Computed properties of NaTiPO5 (C2/c)

This crystal was modelled from AgZrPO5 (C2/c) by replacing Ag by Na, then replacing Zr by Ti.

How was it computed?
We optimised the atoms and lattice with plane-wave HSE06 in VASP, keeping the symmetry. For comparison we relaxed it with r2SCAN (VASP) and the machine-learned potential SevenNet-0+D3(BJ).

Computing times, on virtual CPUs of a shared Intel Xeon server
Method | k-points | One run
HSE06 (VASP) | 3×3×2 | 9.4 min on 16 CPUs
r2SCAN (VASP) | 5×5×4 | 5.6 min on 2 CPUs
TASK (VASP) | 5×5×4 | 18 min on 2 CPUs
SevenNet-0+D3(BJ) | n/a | under 1 s on 1 CPU
One run is the wall time to compute the 16-atom cell from scratch, at fixed geometry with those k-points, plus any analysis of its bands, orbitals and charges, which differs between methods. Semilocal runs correct the energies, forces and stresses of HSE06 (VASP) for a coarse k-mesh, and a single run's time leaves them out.

The formation energy's elemental references include orthorhombic P. The HSE06 k-mesh is coarse, which can put its gap about 0.05 eV off.

What does the calculation predict?
Property | Method and value
Band gap (eV) | HSE06 gives 4.59, r2SCAN gives 3.39
Formation energy (eV/atom) | HSE06 gives −2.754, r2SCAN gives −2.859, SevenNet-0+D3(BJ) gives −2.663
Volume per atom (Å³) | HSE06 gives 11.25, r2SCAN gives 11.21, SevenNet-0+D3(BJ) gives 11.29
Bulk modulus (GPa) | SevenNet-0+D3(BJ) gives 94

What is known of its stability?
At 0 K, SevenNet-0+D3(BJ) finds it unstable, with imaginary vibration at the zone centre (down to 116i cm⁻¹).

Where are the atoms?
The crystal is monoclinic (C2/c). Its primitive cell in POSCAR format:
NaTiPO5
1.0
-5.3962 0.041 0.0219
1.2549 -5.2484 0.0219
1.876 2.3589 6.3452
O P Ti Na
10 2 2 2
Direct
0.9352 0.0648 0.75
0.0648 0.9352 0.25
0.868 0.3057 0.121
0.132 0.6943 0.879
0.6943 0.132 0.379
0.3057 0.868 0.621
0.7527 0.6146 0.3974
0.2473 0.3854 0.6026
0.3854 0.2473 0.1026
0.6146 0.7527 0.8974
0.3221 0.6779 0.75
0.6779 0.3221 0.25
0 0 0.5
0 0 0
0.673 0.327 0.75
0.327 0.673 0.25